Relaxed structures: Ti3VO6

In Ti3VO6, one Ti atom in 9 (site 2 of 3) was replaced by Mn, Zr or Hf. All runs used one cell of 30 atoms, in which the atoms and the lattice relaxed.

Ti3VO6 (Pm), spin-polarized, relaxed in r2SCAN (doubtful):
{"group": "Pm", "cell": {"a": 5.083, "b": 3.018, "c": 7.286, "beta": 102.01}, "sites": [["O", "1a", 0.5222, 0, 0.836], ["O", "1a", 0.7857, 0, 0.4921], ["O", "1a", 0.938, 0, 0.1553], ["O", "1b", 0.0548, 0.5, 0.8444], ["O", "1b", 0.2101, 0.5, 0.5083], ["O", "1b", 0.4887, 0.5, 0.1647], ["Ti", "1a", 0.1611, 0, 0.66], ["Ti", "1b", 0.7376, 0.5, 0.9731], ["Ti", "1b", 0.8355, 0.5, 0.3408], ["V", "1a", 0.2663, 0, 0.0253]]}

Mn substituting for Ti (site 2 of 3) in Ti3VO6 (Pm), 1 in 9, spin-polarized, relaxed in PBEsol:
30
Lattice="-4.9363 2.9341 0.041 -4.9487 -5.8902 0.0513 3.4699 -0.0029 7.2007" pbc="T T T"
V -8.622 -2.936 0.244
V -3.735 -2.695 0.172
V -3.702 -0.265 0.155
O -2.738 1.401 1.092
O -7.768 -1.39 1.194
O -0.445 -0.075 1.234
O -5.427 -0.031 1.231
O -5.434 -2.838 1.307
O -2.776 -1.485 1.338
Ti -6.221 -4.422 2.419
Ti -1.269 -1.448 2.549
Ti -6.371 -1.521 2.576
O -6.821 -2.98 3.648
O -1.781 -2.943 3.633
O -1.798 0.031 3.593
O -4.637 -4.387 3.688
O -4.664 -1.519 3.699
O 0.361 -1.475 3.681
Ti -0.171 0.055 4.738
Ti -5.037 -0.057 4.785
Ti -5.207 -2.955 4.912
O -1.024 -1.48 5.954
O 1.29 -0.171 5.988
O -0.902 -4.318 6.129
O -3.641 -2.848 6.084
O -3.601 0.014 6.137
O -0.932 1.382 6.157
Mn -2.747 -4.474 6.83
Ti -2.622 -1.506 7.12
Ti -2.731 1.475 7.153

Mn substituting for Ti (site 2 of 3) in Ti3VO6 (Pm), 1 in 9, spin-polarized, relaxed in r2SCAN (doubtful):
30
Lattice="-5.2033 3.0255 0.0017 -5.1748 -6.0035 -0.0125 3.7157 0.0005 7.0626" pbc="T T T"
V -3.875 -3.002 0.24
V -9.055 -2.94 0.239
V -3.862 -0.064 0.244
O -5.754 -2.985 1.124
O -5.765 0.031 1.108
O -0.567 0.006 1.142
O -2.836 -1.537 1.193
O -8.051 -1.435 1.191
O -2.909 1.505 1.17
Ti -1.461 1.518 2.312
Ti -6.529 -1.503 2.39
Ti -1.329 -1.486 2.419
O -7.002 -3.014 3.496
O -4.825 -1.456 3.531
O -1.835 0.031 3.495
O -4.843 -4.494 3.624
O -1.763 -3.024 3.56
O 0.351 -1.51 3.594
Ti -5.328 -2.976 4.637
Ti -5.297 -0.009 4.613
Ti -0.171 0.009 4.632
O -0.824 -4.483 5.933
O -3.764 -2.836 5.907
O 1.389 -0.134 5.901
O -3.747 0.045 5.938
O -0.988 -1.511 5.992
O -0.969 1.505 6.037
Mn -2.766 -4.494 6.415
Ti -2.795 -1.461 6.853
Ti -2.782 1.556 6.855

Zr substituting for Ti (site 2 of 3) in Ti3VO6 (Pm), 1 in 9, spin-polarized, relaxed in PBEsol:
30
Lattice="-4.9724 2.9487 0.0178 -4.9777 -5.9068 0.0321 3.5243 -0.0089 7.248" pbc="T T T"
V -3.563 -3.027 0.117
V -8.67 -2.817 0.184
V -3.746 -0.037 0.156
O -5.464 -2.94 1.178
O -2.823 -1.521 1.206
O -0.529 -0.02 1.2
O -2.865 1.503 1.187
O -7.758 -1.46 1.316
O -5.478 -0.007 1.252
Ti -6.224 -1.489 2.528
Ti -1.325 -1.481 2.512
Ti -1.373 1.453 2.526
O -1.775 -2.971 3.641
O -1.89 -0.013 3.632
O -4.685 -4.482 3.698
O -6.767 -2.947 3.661
O -4.586 -1.499 3.676
O 0.305 -1.436 3.662
Ti -5.058 0.014 4.745
Ti -5.109 -2.99 4.775
Ti -0.293 -0.007 4.865
O -0.86 -4.408 6.017
O 1.314 -0.12 6.04
O -3.555 -0.003 5.973
O -3.613 -2.858 6.052
O -0.927 -1.565 6.153
O -0.896 1.533 6.167
Zr -2.688 -4.456 7.047
Ti -2.761 -1.386 7.15
Ti -2.723 1.36 7.144

Zr substituting for Ti (site 2 of 3) in Ti3VO6 (Pm), 1 in 9, spin-polarized, relaxed in r2SCAN (doubtful):
30
Lattice="-5.1963 3.0528 0.0014 -5.1943 -6.1027 0.0043 3.7099 -0.0031 7.0928" pbc="T T T"
V -9.047 -3.043 0.24
V -3.814 -3.041 0.187
V -3.872 -0.021 0.232
O -5.743 -3.055 1.075
O -5.751 0.01 1.14
O -0.567 -0.008 1.091
O -8.072 -1.507 1.162
O -2.892 -1.539 1.171
O -2.898 1.521 1.157
Ti -6.53 -1.504 2.388
Ti -1.379 -1.55 2.419
Ti -1.347 1.52 2.474
O -1.814 -3.065 3.524
O -7.003 -3.016 3.523
O -1.856 -0.029 3.512
O -4.844 -1.546 3.593
O 0.314 -1.493 3.616
O -4.839 -4.583 3.671
Ti -5.35 -3.037 4.616
Ti -5.302 0.007 4.643
Ti -0.221 -0.01 4.655
O -3.771 -2.967 5.916
O 1.41 -0.103 5.929
O -3.734 0.013 5.9
O -0.893 -4.578 5.981
O -0.986 -1.531 6.026
O -0.969 1.519 6.027
Zr -2.824 -4.582 6.773
Ti -2.806 -1.432 6.911
Ti -2.808 1.431 6.923

Hf substituting for Ti (site 2 of 3) in Ti3VO6 (Pm), 1 in 9, spin-polarized, relaxed in PBEsol:
30
Lattice="-5.0023 2.9634 0.009 -4.9885 -5.9029 0.01 3.5595 -0.0064 7.2304" pbc="T T T"
V -3.543 -2.947 0.103
V -8.693 -2.859 0.172
V -3.758 -0.082 0.157
O -5.496 -2.946 1.123
O -2.823 -1.505 1.244
O -5.502 0.013 1.229
O -0.536 0.014 1.158
O -2.848 1.48 1.164
O -7.796 -1.424 1.261
Ti -6.263 -1.459 2.493
Ti -1.298 -1.487 2.502
Ti -1.363 1.466 2.549
O -1.767 -2.968 3.636
O -6.804 -2.932 3.624
O 0.338 -1.434 3.639
O -1.875 -0.016 3.616
O -4.68 -4.454 3.655
O -4.626 -1.486 3.65
Ti -5.069 0.032 4.713
Ti -5.147 -2.979 4.759
Ti -0.269 0.006 4.828
O -3.548 0.01 5.918
O -0.847 -4.401 6.047
O -3.606 -2.866 6.018
O 1.349 -0.083 6.025
O -0.916 -1.551 6.099
O -0.894 1.506 6.157
Hf -2.69 -4.426 6.985
Ti -2.742 -1.351 7.102
Ti -2.763 1.373 7.114

Hf substituting for Ti (site 2 of 3) in Ti3VO6 (Pm), 1 in 9, spin-polarized, relaxed in r2SCAN (doubtful):
30
Lattice="-5.1946 3.0533 0.0013 -5.1901 -6.0986 0.0009 3.7103 -0.0015 7.0923" pbc="T T T"
V -9.045 -3.034 0.242
V -3.807 -3.04 0.187
V -3.872 -0.019 0.227
O -5.746 -3.083 1.058
O -5.746 0.019 1.138
O -0.58 0.022 1.077
O -2.875 1.523 1.132
O -8.061 -1.504 1.158
O -2.892 -1.536 1.172
Ti -1.382 -1.552 2.421
Ti -6.516 -1.499 2.385
Ti -1.356 1.516 2.516
O -1.813 -3.063 3.523
O -7.008 -3.004 3.52
O -1.867 -0.036 3.516
O -4.841 -1.549 3.597
O 0.319 -1.492 3.609
O -4.83 -4.574 3.65
Ti -5.357 -3.048 4.619
Ti -5.292 0.01 4.638
Ti -0.213 -0.008 4.659
O -3.761 -2.98 5.92
O 1.429 -0.079 5.933
O -3.726 0.021 5.897
O -0.911 -4.572 5.983
O -0.978 -1.533 6.024
O -0.969 1.53 6.02
Hf -2.817 -4.57 6.765
Ti -2.796 -1.426 6.908
Ti -2.808 1.436 6.925
